Relaxed structures: Na2Bi2S3Te

A uniaxial stress strained Na2Bi2S3Te along [100]. Positive strain is tensile. Indices refer to the conventional cell of the ordered crystal (Cm). The atoms and the rest of the lattice relaxed, so that the only stress is the imposed one.

Na2Bi2S3Te (Cm), -0.8% uniaxial strain along [100], relaxed in PBE (GPAW):
{"group": "Cm", "cell": {"a": 14.161, "b": 4.182, "c": 7.267, "beta": 99.5}, "sites": [["Bi", "2a", 0.4914, 0, 0.5088], ["Bi", "2a", 0.4942, 0.5, 0.987], ["Na", "2a", 0.2533, 0, 0.7756], ["Na", "2a", 0.2675, 0.5, 0.2355], ["S", "2a", 0.1074, 0.5, 0.862], ["S", "2a", 0.3769, 0.5, 0.6322], ["S", "2a", 0.3826, 0, 0.1217], ["Te", "2a", 0.1268, 0, 0.3773]]}

Na2Bi2S3Te (Cm), +0.8% uniaxial strain along [100], relaxed in PBE (GPAW):
{"group": "Cm", "cell": {"a": 14.39, "b": 4.167, "c": 7.247, "beta": 99.51}, "sites": [["Bi", "2a", 0.4918, 0, 0.5084], ["Bi", "2a", 0.4937, 0.5, 0.987], ["Na", "2a", 0.2537, 0, 0.7747], ["Na", "2a", 0.2688, 0.5, 0.2392], ["S", "2a", 0.1057, 0.5, 0.8617], ["S", "2a", 0.3779, 0.5, 0.6313], ["S", "2a", 0.3827, 0, 0.121], ["Te", "2a", 0.1258, 0, 0.3765]]}

Na2Bi2S3Te (Cm), +1.6% uniaxial strain along [100], relaxed in PBE (GPAW):
{"group": "Cm", "cell": {"a": 14.504, "b": 4.161, "c": 7.239, "beta": 99.53}, "sites": [["Bi", "2a", 0.492, 0, 0.5083], ["Bi", "2a", 0.4935, 0.5, 0.987], ["Na", "2a", 0.254, 0, 0.7742], ["Na", "2a", 0.2694, 0.5, 0.241], ["S", "2a", 0.1048, 0.5, 0.8617], ["S", "2a", 0.3784, 0.5, 0.6309], ["S", "2a", 0.3827, 0, 0.1207], ["Te", "2a", 0.1253, 0, 0.3763]]}

Na2Bi2S3Te (Cm), +1.6% uniaxial strain along [100], other dimensions held, relaxed in PBE (GPAW):
{"group": "Cm", "cell": {"a": 14.504, "b": 4.175, "c": 7.26, "beta": 99.65}, "sites": [["Bi", "2a", 0.4922, 0, 0.5087], ["Bi", "2a", 0.4932, 0.5, 0.9868], ["Na", "2a", 0.2541, 0, 0.774], ["Na", "2a", 0.2695, 0.5, 0.241], ["S", "2a", 0.1045, 0.5, 0.8619], ["S", "2a", 0.3787, 0.5, 0.6308], ["S", "2a", 0.3827, 0, 0.1201], ["Te", "2a", 0.1251, 0, 0.3767]]}
